Relaxed structures: LaYIrPd

In LaYIrPd, every Ir atom was replaced by Ru, Pt or Au. Each began in the structure of LaYIrPd, and the atoms and the lattice relaxed within its symmetry.

LaYIrPd (F-43m), relaxed in PBEsol (our DFT code):
{"group": "F-43m", "cell": {"a": 7.0}, "sites": [["Ir", "4c", 0.25, 0.25, 0.25], ["La", "4a", 0, 0, 0], ["Pd", "4d", 0.25, 0.25, 0.75], ["Y", "4b", 0, 0, 0.5]]}

LaYIrPd (F-43m), relaxed in rVV10 (VASP):
{"group": "F-43m", "cell": {"a": 7.171}, "sites": [["Ir", "4c", 0.25, 0.25, 0.25], ["La", "4a", 0, 0, 0], ["Pd", "4d", 0.25, 0.25, 0.75], ["Y", "4b", 0, 0, 0.5]]}

LaYIrPd (F-43m), relaxed in OFR2 (VASP):
{"group": "F-43m", "cell": {"a": 7.02}, "sites": [["Ir", "4c", 0.25, 0.25, 0.25], ["La", "4a", 0, 0, 0], ["Pd", "4d", 0.25, 0.25, 0.75], ["Y", "4b", 0, 0, 0.5]]}

LaYIrPd (F-43m), relaxed in SCAN (VASP):
{"group": "F-43m", "cell": {"a": 7.039}, "sites": [["Ir", "4c", 0.25, 0.25, 0.25], ["La", "4a", 0, 0, 0], ["Pd", "4d", 0.25, 0.25, 0.75], ["Y", "4b", 0, 0, 0.5]]}

LaYRuPd (F-43m), relaxed in rVV10 (VASP):
{"group": "F-43m", "cell": {"a": 7.14}, "sites": [["La", "4a", 0, 0, 0], ["Pd", "4d", 0.25, 0.25, 0.75], ["Ru", "4c", 0.25, 0.25, 0.25], ["Y", "4b", 0, 0, 0.5]]}

LaYRuPd (F-43m), relaxed in OFR2 (VASP):
{"group": "F-43m", "cell": {"a": 6.993}, "sites": [["La", "4a", 0, 0, 0], ["Pd", "4d", 0.25, 0.25, 0.75], ["Ru", "4c", 0.25, 0.25, 0.25], ["Y", "4b", 0, 0, 0.5]]}

LaYRuPd (F-43m), relaxed in SCAN (VASP):
{"group": "F-43m", "cell": {"a": 7.025}, "sites": [["La", "4a", 0, 0, 0], ["Pd", "4d", 0.25, 0.25, 0.75], ["Ru", "4c", 0.25, 0.25, 0.25], ["Y", "4b", 0, 0, 0.5]]}

LaYPtPd (F-43m), unstable to distortion according to a learned potential, relaxed in PBEsol (our DFT code):
{"group": "F-43m", "cell": {"a": 7.078}, "sites": [["La", "4a", 0, 0, 0], ["Pd", "4d", 0.25, 0.25, 0.75], ["Pt", "4c", 0.25, 0.25, 0.25], ["Y", "4b", 0, 0, 0.5]]}

LaYPtPd (F-43m), unstable to distortion according to a learned potential, relaxed in rVV10 (VASP):
{"group": "F-43m", "cell": {"a": 7.247}, "sites": [["La", "4a", 0, 0, 0], ["Pd", "4d", 0.25, 0.25, 0.75], ["Pt", "4c", 0.25, 0.25, 0.25], ["Y", "4b", 0, 0, 0.5]]}

LaYPtPd (F-43m), unstable to distortion according to a learned potential, relaxed in OFR2 (VASP):
{"group": "F-43m", "cell": {"a": 7.098}, "sites": [["La", "4a", 0, 0, 0], ["Pd", "4d", 0.25, 0.25, 0.75], ["Pt", "4c", 0.25, 0.25, 0.25], ["Y", "4b", 0, 0, 0.5]]}

LaYPtPd (F-43m), unstable to distortion according to a learned potential, relaxed in SCAN (VASP):
{"group": "F-43m", "cell": {"a": 7.118}, "sites": [["La", "4a", 0, 0, 0], ["Pd", "4d", 0.25, 0.25, 0.75], ["Pt", "4c", 0.25, 0.25, 0.25], ["Y", "4b", 0, 0, 0.5]]}

LaYAuPd (F-43m), unstable to distortion according to a learned potential, relaxed in PBEsol (our DFT code):
{"group": "F-43m", "cell": {"a": 7.193}, "sites": [["Au", "4c", 0.25, 0.25, 0.25], ["La", "4a", 0, 0, 0], ["Pd", "4d", 0.25, 0.25, 0.75], ["Y", "4b", 0, 0, 0.5]]}

LaYAuPd (F-43m), unstable to distortion according to a learned potential, relaxed in rVV10 (VASP):
{"group": "F-43m", "cell": {"a": 7.362}, "sites": [["Au", "4c", 0.25, 0.25, 0.25], ["La", "4a", 0, 0, 0], ["Pd", "4d", 0.25, 0.25, 0.75], ["Y", "4b", 0, 0, 0.5]]}

LaYAuPd (F-43m), unstable to distortion according to a learned potential, relaxed in OFR2 (VASP):
{"group": "F-43m", "cell": {"a": 7.21}, "sites": [["Au", "4c", 0.25, 0.25, 0.25], ["La", "4a", 0, 0, 0], ["Pd", "4d", 0.25, 0.25, 0.75], ["Y", "4b", 0, 0, 0.5]]}

LaYAuPd (F-43m), unstable to distortion according to a learned potential, relaxed in SCAN (VASP):
{"group": "F-43m", "cell": {"a": 7.235}, "sites": [["Au", "4c", 0.25, 0.25, 0.25], ["La", "4a", 0, 0, 0], ["Pd", "4d", 0.25, 0.25, 0.75], ["Y", "4b", 0, 0, 0.5]]}

LaYAuPd (F-43m), held on the lattice of LaYIrPd, relaxed in r2SCAN (our DFT code):
{"group": "F-43m", "cell": {"a": 7.08}, "sites": [["Au", "4c", 0.25, 0.25, 0.25], ["La", "4a", 0, 0, 0], ["Pd", "4d", 0.25, 0.25, 0.75], ["Y", "4b", 0, 0, 0.5]]}

LaYAuPd (F-43m), held on the lattice of LaYIrPd, relaxed in PBEsol (our DFT code):
{"group": "F-43m", "cell": {"a": 7.0}, "sites": [["Au", "4c", 0.25, 0.25, 0.25], ["La", "4a", 0, 0, 0], ["Pd", "4d", 0.25, 0.25, 0.75], ["Y", "4b", 0, 0, 0.5]]}

LaYAuPd (F-43m), held on the lattice of LaYIrPd, relaxed in rVV10 (VASP):
{"group": "F-43m", "cell": {"a": 7.171}, "sites": [["Au", "4c", 0.25, 0.25, 0.25], ["La", "4a", 0, 0, 0], ["Pd", "4d", 0.25, 0.25, 0.75], ["Y", "4b", 0, 0, 0.5]]}

LaYAuPd (F-43m), held on the lattice of LaYIrPd, relaxed in OFR2 (VASP):
{"group": "F-43m", "cell": {"a": 7.02}, "sites": [["Au", "4c", 0.25, 0.25, 0.25], ["La", "4a", 0, 0, 0], ["Pd", "4d", 0.25, 0.25, 0.75], ["Y", "4b", 0, 0, 0.5]]}

LaYAuPd (F-43m), held on the lattice of LaYIrPd, relaxed in SCAN (VASP):
{"group": "F-43m", "cell": {"a": 7.039}, "sites": [["Au", "4c", 0.25, 0.25, 0.25], ["La", "4a", 0, 0, 0], ["Pd", "4d", 0.25, 0.25, 0.75], ["Y", "4b", 0, 0, 0.5]]}
